Computed properties of Al4B4N5As3 (P3m1)

This crystal was modelled from Al4B4P5As3 (P3m1; itself made from BP by substitution) by replacing P by N.

Method
We optimised the atoms and lattice with plane-wave PBE in VASP, keeping the symmetry. For comparison we relaxed it with the machine-learned potential MACE-MPA-0.

Computing times, on virtual CPUs of a shared server
Method | k-points | One run
PBE (VASP) | 11×11×2 | 3.1 min on 1 CPU
r2SCAN (VASP) | 11×11×2 | 21 min on 2 CPUs
MACE-MPA-0 | n/a | under 1 s on 1 CPU
One run is the wall time to compute the 16-atom cell from scratch, at fixed geometry with those k-points, plus any analysis of its bands, orbitals and charges, which differs between methods.

An atom moved by 1.7 Å as the cell relaxed, so its bonds may not be those that it was built with. The cell's proportions changed by 33% as it relaxed. A machine-learned potential finds that this structure, once disturbed, distorts and gains at least 28 meV per atom. The density of states is a broadened average over interpolated bands, and can be 20% or more from the value at the Fermi level itself.

Structure
Trigonal, P3m1 (No. 156), with a = 2.881 Å, c = 26.114 Å
B 1c (2/3, 1/3, 0.1420), 1b (1/3, 2/3, 0.0215), 1c (2/3, 1/3, 0.3013), 1b (1/3, 2/3, 0.2220)
Al 1c (2/3, 1/3, 0.6153), 1b (1/3, 2/3, 0.5145), 1c (2/3, 1/3, 0.9288), 1b (1/3, 2/3, 0.8283)
N 1c (2/3, 1/3, 0.2009), 1b (1/3, 2/3, 0.2810), 1b (1/3, 2/3, 0.5871), 1c (2/3, 1/3, 0.0051), 1b (1/3, 2/3, 0.9040)
As 1b (1/3, 2/3, 0.1034), 1c (2/3, 1/3, 0.3829), 1c (2/3, 1/3, 0.7119)

Properties
Method | Formation energy (eV/atom) | Volume per atom (Å³) | Density of states within 0.4 eV of E_F (states/eV per atom)
PBE | −0.321 | 11.73 | 0.12
MACE-MPA-0 | −0.330 | 12.01 | n/a

It has no band gap in PBE.

Stability
At 0 K, MACE-MPA-0 finds a vibration that is very soft or unstable.